Relaxed structures: GeSiCSn

In GeSiCSn, every Si atom was replaced by Ti, V or Pb. Each began in the structure of GeSiCSn, and the atoms and the lattice relaxed within its symmetry.

GePbCSn (P3m1), unstable to distortion according to a learned potential, relaxed in PBEsol (GPAW):
{"group": "P3m1", "cell": {"a": 3.455, "c": 8.526}, "sites": [["C", "1b", "1/3", "2/3", 0.6188], ["Ge", "1c", "2/3", "1/3", 0.2045], ["Pb", "1b", "1/3", "2/3", 0.8955], ["Sn", "1c", "2/3", "1/3", 0.5312]]}
